Relaxed structures: Fe2CoNiB2

Biaxial strain was applied to Fe2CoNiB2 in the (001) plane. Positive strain is tensile. Indices refer to the conventional cell of the ordered crystal (Pma2). On the tetragonal axes of the simpler crystal in which Co and Ni aren't told apart, (001) is of the type {100}. The atoms and the rest of the lattice relaxed, so that the only stress is the imposed one.

Fe2CoNiB2 (Pma2), +0.5% biaxial strain in the (001) plane, spin-polarized, relaxed in PBEsol (VASP):
{"group": "Pma2", "cell": {"a": 4.211, "b": 4.968, "c": 4.922}, "sites": [["B", "2a", 0, 0, 0.0017], ["B", "2b", 0, 0.5, 0.4956], ["Co", "2c", 0.25, 0.6735, 0.1691], ["Fe", "2c", 0.25, 0.1675, 0.336], ["Fe", "2c", 0.25, 0.8387, 0.6641], ["Ni", "2c", 0.25, 0.3367, 0.8335]]}

Fe2CoNiB2 (Pma2), +1% biaxial strain in the (001) plane, spin-polarized, relaxed in PBEsol (VASP):
{"group": "Pma2", "cell": {"a": 4.232, "b": 4.993, "c": 4.903}, "sites": [["B", "2a", 0, 0, 0.0019], ["B", "2b", 0, 0.5, 0.4954], ["Co", "2c", 0.25, 0.6743, 0.1691], ["Fe", "2c", 0.25, 0.1683, 0.3358], ["Fe", "2c", 0.25, 0.8379, 0.6645], ["Ni", "2c", 0.25, 0.336, 0.8333]]}

Fe2CoNiB2 (Pma2), +1.5% biaxial strain in the (001) plane, spin-polarized, relaxed in PBEsol (VASP):
{"group": "Pma2", "cell": {"a": 4.253, "b": 5.018, "c": 4.885}, "sites": [["B", "2a", 0, 0, 0.0021], ["B", "2b", 0, 0.5, 0.4952], ["Co", "2c", 0.25, 0.6751, 0.1691], ["Fe", "2c", 0.25, 0.169, 0.3357], ["Fe", "2c", 0.25, 0.8374, 0.6648], ["Ni", "2c", 0.25, 0.3353, 0.8331]]}

Fe2CoNiB2 (Pma2), +1.5% biaxial strain in the (001) plane, other dimensions held, spin-polarized, relaxed in PBEsol (VASP):
{"group": "Pma2", "cell": {"a": 4.253, "b": 5.018, "c": 4.942}, "sites": [["B", "2a", 0, 0, 0.0019], ["B", "2b", 0, 0.5, 0.4952], ["Co", "2c", 0.25, 0.6749, 0.1698], ["Fe", "2c", 0.25, 0.1688, 0.3351], ["Fe", "2c", 0.25, 0.8374, 0.6653], ["Ni", "2c", 0.25, 0.3357, 0.8326]]}
